Computed properties of Sn4BiAs2 (P1)

This crystal was derived from Sn4SbAs2 (I-42m) by rearranging the As and Sb atoms into a pattern of space group P1, then replacing Sb by Bi.

Our DFT code relaxed the cell in PBEsol, with our DFT code's soft PAW datasets, plane waves to 420 eV, Gaussian smearing of 0.1 eV. A copy was also relaxed with the hybrid HSE06 (our DFT code) and the machine-learned potential PET-OMat-S.

Computing times, on virtual CPUs of a shared AMD EPYC server
Method | k-points | One run
PBEsol (our DFT code) | 5×5×4 | 2 min on 2 CPUs
v2-sregTM (VASP) | 5×5×4 | not given
r2SCAN (VASP) | 5×5×4 | not given
HSE06 (our DFT code) | 5×5×4 | 2.5 min on 12 CPUs
PET-OMat-S | n/a | under 1 s on 1 CPU
One run is the wall time to compute the 14-atom cell from scratch, at fixed geometry with those k-points, plus any analysis of its bands, orbitals and charges, which differs between methods.

An atom moved by 1.3 Å as the cell relaxed, so its bonds may not be those that it was built with. HSE06 tends to make a metal's bands too wide and its moments too large, so a GGA is often nearer to measurement. The density of states is a broadened average over interpolated bands, and can be 20% or more from the value at the Fermi level itself.

The crystal is triclinic, P1 (No. 1), with a = 7.120 Å, b = 7.293 Å, c = 8.426 Å, α = 88.3°, β = 88.6°, γ = 73.1°. Its sites are As (0.065, 0.516, 0.282), (0.532, 0.926, 0.740), (0.524, 0.982, 0.235), (0.033, 0.985, 0.974); Bi (0.875, 0.542, 0.698), (0.466, 0.514, 0.530); Sn (0.130, 0.600, 0.972), (0.667, 0.102, 0.493), (0.128, 0.120, 0.246), (0.554, 0.525, 0.933), (0.645, 0.117, 0.967), (0.062, 0.852, 0.485), (0.671, 0.597, 0.243), (0.149, 0.123, 0.702).

At 0 K, PET-OMat-S finds no imaginary vibration at the zone centre.

Formation energy (eV/atom): PBEsol gives 0.020, HSE06 gives 0.029, PET-OMat-S gives 0.026
Volume per atom (Å³): PBEsol gives 29.89, HSE06 gives 31.40, PET-OMat-S gives 31.71
Bulk modulus (GPa): PET-OMat-S gives 30
Density of states within 0.4 eV of E_F (states/eV per atom): PBEsol gives 0.29, HSE06 gives 0.13

It has no band gap in PBEsol. It has none in HSE06 either.